ScAu4Sn (F-43m)

This crystal was modelled from ScCu4Sn (F-43m) by replacing Cu by Au.

Method
VASP relaxed the cell in r2SCAN, with PBE PAW potentials (Sc_sv, Sn_d, Au), a 520 eV cutoff, Gaussian smearing of 0.1 eV. That geometry also served for the hybrid HSE06 (VASP). A copy was also relaxed with PBEsol (VASP) and the machine-learned potential SevenNet-0.

Computing times, on virtual CPUs of a shared Intel Xeon server
Method | k-points | One run
r2SCAN (VASP) | 9×9×9 | not given
r2SCAN (GPAW) | 9×9×9 | 2.1 min on 4 CPUs
PBEsol (VASP) | 9×9×9 | not given
revTPSS (VASP) | 9×9×9 | not given
r2SCAN-L (VASP) | 9×9×9 | not given
HSE06 (VASP) | 8×8×8 | not given
HSE12 (VASP) | 8×8×8 | not given
SevenNet-0 | n/a | under 1 s on 1 CPU
One run is the wall time to compute the 6-atom cell from scratch, at fixed geometry with those k-points, plus any analysis of its bands, orbitals and charges, which differs between methods. HSE06 (VASP) takes its exact exchange from every second k-point along each axis. HSE12 (VASP) takes its exact exchange from every second k-point along each axis.

A machine-learned potential finds that this structure, once disturbed, distorts and gains at least 70 meV per atom. HSE06 tends to make a metal's bands too wide and its moments too large, so a GGA is often nearer to measurement. The density of states is a broadened average over interpolated bands, and can be 20% or more from the value at the Fermi level itself.

Structure
The crystal is cubic (F-43m). Its primitive cell in POSCAR format:
ScAu4Sn
1.0
0 3.9085 3.9085
3.9085 0 3.9085
3.9085 3.9085 0
Sc Au Sn
1 4 1
Direct
0 0 0
0.3747 0.876 0.3747
0.3747 0.3747 0.876
0.3747 0.3747 0.3747
0.876 0.3747 0.3747
0.75 0.75 0.75

Properties
Formation energy (eV/atom): r2SCAN gives −0.245, PBEsol gives −0.291, SevenNet-0 gives −0.330
Volume per atom (Å³): r2SCAN gives 19.90, PBEsol gives 19.37, SevenNet-0 gives 20.43
Density of states at E_F (states/eV per atom): r2SCAN gives 0.52, HSE06 gives 0.42, PBEsol gives 0.50

It has no band gap in r2SCAN. It has none in HSE06 or HSE12 either.

Stability
At 0 K, SevenNet-0 finds it unstable against strain.